Relaxed structures: AgFe2SbTe4

The Fe and Ag atoms of AgFe2SbTe4 were arranged in different patterns on the sites that they share. All patterns used one cell of 16 atoms with 6 of these sites, and the atoms and the lattice relaxed.

AgFe2SbTe4 (Fmm2), spin-polarized, not the ground state, relaxed in r2SCAN:
{"group": "Fmm2", "cell": {"a": 8.991, "b": 8.994, "c": 12.646}, "sites": [["Ag", "4a", 0, 0, 0], ["Fe", "8b", 0.25, 0.25, 0.25], ["Sb", "4a", 0, 0, 0.5], ["Te", "8c", 0, 0.2394, 0.8592], ["Te", "8d", 0.2395, 0, 0.1409]]}

AgFe2SbTe4 (Fmm2), spin-polarized, not the ground state, relaxed in PBEsol:
{"group": "Fmm2", "cell": {"a": 8.661, "b": 8.662, "c": 12.36}, "sites": [["Ag", "4a", 0, 0, 0], ["Fe", "8b", 0.25, 0.25, 0.25], ["Sb", "4a", 0, 0, 0.5], ["Te", "8c", 0, 0.2378, 0.8539], ["Te", "8d", 0.2379, 0, 0.1461]]}

AgFe2SbTe4 (C2), spin-polarized, relaxed in r2SCAN:
{"group": "C2", "cell": {"a": 8.989, "b": 12.598, "c": 6.359, "beta": 134.94}, "sites": [["Ag", "2b", 0, 0.2499, 0.5], ["Fe", "2a", 0, 0.0001, 0], ["Fe", "2b", 0, 0.75, 0.5], ["Sb", "2a", 0, 0.4997, 0], ["Te", "4c", 0.2159, 0.8691, 0.4537], ["Te", "4c", 0.2384, 0.1311, 0.0221]]}

AgFe2SbTe4 (C2), spin-polarized, relaxed in PBEsol:
{"group": "C2", "cell": {"a": 8.761, "b": 12.065, "c": 6.197, "beta": 134.98}, "sites": [["Ag", "2b", 0, 0.2501, 0.5], ["Fe", "2a", 0, 0.0001, 0], ["Fe", "2b", 0, 0.7499, 0.5], ["Sb", "2a", 0, 0.4998, 0], ["Te", "4c", 0.2053, 0.8679, 0.4411], ["Te", "4c", 0.2361, 0.1322, 0.0302]]}

AgFe2SbTe4 (Aem2), spin-polarized, not the ground state, relaxed in PBEsol:
{"group": "Aem2", "cell": {"a": 8.661, "b": 8.706, "c": 12.214}, "sites": [["Ag", "4a", 0, 0, 0.0028], ["Fe", "4b", 0.5, 0, 0.4978], ["Fe", "4c", 0.2677, 0.25, 0.749], ["Sb", "4c", 0.2609, 0.25, 0.2515], ["Te", "4c", 0.0286, 0.25, 0.6355], ["Te", "4c", 0.4701, 0.25, 0.6001], ["Te", "8d", 0.2628, 0.0305, 0.8816]]}

AgFe2SbTe4 (Ama2), spin-polarized, not the ground state, relaxed in PBEsol:
{"group": "Ama2", "cell": {"a": 8.649, "b": 8.747, "c": 12.184}, "sites": [["Ag", "4a", 0, 0, 0.0065], ["Fe", "4a", 0, 0, 0.4969], ["Fe", "4b", 0.25, 0.251, 0.7503], ["Sb", "4b", 0.25, 0.2439, 0.2489], ["Te", "4b", 0.25, 0.0221, 0.8709], ["Te", "4b", 0.25, 0.4622, 0.8922], ["Te", "8c", 0.0298, 0.232, 0.6171]]}
